Relaxed structures: MnNiS2

Films of MnNiS2 with (10-10) faces were cut to different thicknesses. Each has the bulk's composition, and bare surfaces. Indices refer to the conventional cell of the ordered crystal (R-3m). On the cubic axes of the simpler crystal in which Mn and Ni aren't told apart, (10-10) is of the type {211}. The in-plane lattice was held at the bulk's, and all atoms relaxed.

The (10-10) surface of MnNiS2 (R-3m), 3.8 Å film, spin-polarized, relaxed in LDA:
16
Lattice="3.3333 0 0 0 16.3683 0 0 0 15.8857" pbc="T T F"
S 1.667 1.604 6.105
S 0 13.558 6.445
S 1.667 10.618 6.992
Mn 0 2.114 7.483
S 0 7.154 7.492
Ni 1.667 0.148 7.624
Ni 0 4.696 7.639
Mn 1.667 12.744 7.566
Ni 1.667 6.216 8.247
Ni 0 10.764 8.262
Mn 0 14.537 8.32
S 1.667 3.758 8.393
Mn 1.667 8.798 8.402
S 0 0.294 8.893
S 1.667 13.723 9.44
S 0 9.309 9.781

The (10-10) surface of MnNiS2 (R-3m), 4.8 Å film, spin-polarized, relaxed in LDA:
20
Lattice="3.3333 0 0 0 16.3683 0 0 0 16.8476" pbc="T T F"
S 1.667 10.813 6.569
S 1.667 1.053 6.652
S 1.667 3.804 6.861
S 0 7.222 7.054
S 0 13.756 7.234
Ni 1.667 5.882 7.366
Mn 0 2.372 7.483
Ni 0 10.236 7.767
Mn 1.667 12.509 7.866
Ni 1.667 0 8.424
Mn 1.667 8.184 8.424
Mn 1.667 3.859 8.982
Ni 0 6.133 9.081
Mn 0 13.996 9.364
Ni 1.667 10.487 9.482
S 0 2.612 9.613
S 0 9.146 9.794
S 1.667 12.564 9.987
S 1.667 15.315 10.196
S 1.667 5.556 10.279

The (10-10) surface of MnNiS2 (R-3m), 5.8 Å film, spin-polarized, relaxed in LDA (doubtful):
24
Lattice="3.3333 0 0 0 16.3683 0 0 0 17.8095" pbc="T T F"
S 1.667 11.344 5.834
S 0 7.086 6.989
Ni 0 10.848 7.011
S 1.667 1.267 7.098
Mn 1.667 13.012 7.2
Mn 1.667 8.717 7.32
S 0 14.348 7.348
Ni 1.667 15.569 7.636
Mn 0 2.526 7.964
S 1.667 4.096 8.036
Ni 1.667 6.328 8.246
S 0 9.515 8.642
S 1.667 12.31 9.167
Ni 0 15.497 9.564
S 0 1.36 9.773
Mn 1.667 2.93 9.845
Ni 0 6.255 10.173
S 1.667 7.476 10.461
Mn 0 13.108 10.489
Mn 0 8.812 10.61
S 0 4.189 10.712
Ni 1.667 10.976 10.798
S 1.667 14.739 10.82
S 0 10.481 11.975
